Relaxed structures: Pt3SeS5

In Pt3SeS5, every Pt atom was replaced by Ge or Pd. Each began in the structure of Pt3SeS5, and the atoms and the lattice relaxed within its symmetry.

Pt3SeS5 (R3), relaxed in r2SCAN+D3(BJ) (VASP):
{"group": "R3", "cell": {"a": 6.199, "c": 15.387}, "sites": [["Pt", "9b", 0.0002, 0.663, 0.9991], ["S", "3a", 0, 0, 0.4113], ["S", "3a", 0, 0, 0.7442], ["S", "9b", 0.0044, 0.3371, 0.5868], ["Se", "3a", 0, 0, 0.0869]]}

Pt3SeS5 (R3), relaxed in rev-vdW-DF2 (VASP):
{"group": "R3", "cell": {"a": 6.263, "c": 14.788}, "sites": [["Pt", "9b", 0.0003, 0.6628, 0.999], ["S", "3a", 0, 0, 0.4145], ["S", "3a", 0, 0, 0.7472], ["S", "9b", 0.0047, 0.3374, 0.5836], ["Se", "3a", 0, 0, 0.0904]]}

Ge3SeS5 (R3), relaxed in r2SCAN+D3(BJ) (VASP):
{"group": "R3", "cell": {"a": 5.951, "c": 17.769}, "sites": [["Ge", "9b", 0.0001, 0.6618, 0.0008], ["S", "3a", 0, 0, 0.257], ["S", "3a", 0, 0, 0.5905], ["S", "9b", 0.0007, 0.3348, 0.7449], ["Se", "3a", 0, 0, 0.9154]]}

Ge3SeS5 (R3), relaxed in rev-vdW-DF2 (VASP):
{"group": "R3", "cell": {"a": 6.002, "c": 17.574}, "sites": [["Ge", "9b", 0.0002, 0.6615, 0.0009], ["S", "3a", 0, 0, 0.2549], ["S", "3a", 0, 0, 0.5886], ["S", "9b", 0.0006, 0.335, 0.747], ["Se", "3a", 0, 0, 0.913]]}

Pd3SeS5 (R3), relaxed in rev-vdW-DF2 (VASP):
{"group": "R3", "cell": {"a": 6.266, "c": 14.0}, "sites": [["Pd", "9b", 0.0005, 0.6621, 0.999], ["S", "3a", 0, 0, 0.4203], ["S", "3a", 0, 0, 0.7527], ["S", "9b", 0.0048, 0.338, 0.5784], ["Se", "3a", 0, 0, 0.0949]]}

Pd3SeS5 (R3), held on the lattice of Pt3SeS5, relaxed in r2SCAN+D3(BJ) (VASP):
{"group": "R3", "cell": {"a": 6.198, "c": 15.391}, "sites": [["Pd", "9b", 0.0042, 0.6706, 0.3343], ["S", "3a", 0, 0, 0.2551], ["S", "3a", 0, 0, 0.5878], ["S", "9b", 0.0003, 0.3291, 0.0806], ["Se", "3a", 0, 0, 0.9126]]}

Pd3SeS5 (R3), held on the lattice of Pt3SeS5, relaxed in rev-vdW-DF2 (VASP):
{"group": "R3", "cell": {"a": 6.263, "c": 14.795}, "sites": [["Pd", "9b", 0.0004, 0.6624, 0.999], ["S", "3a", 0, 0, 0.4157], ["S", "3a", 0, 0, 0.7484], ["S", "9b", 0.0045, 0.3379, 0.5826], ["Se", "3a", 0, 0, 0.0913]]}
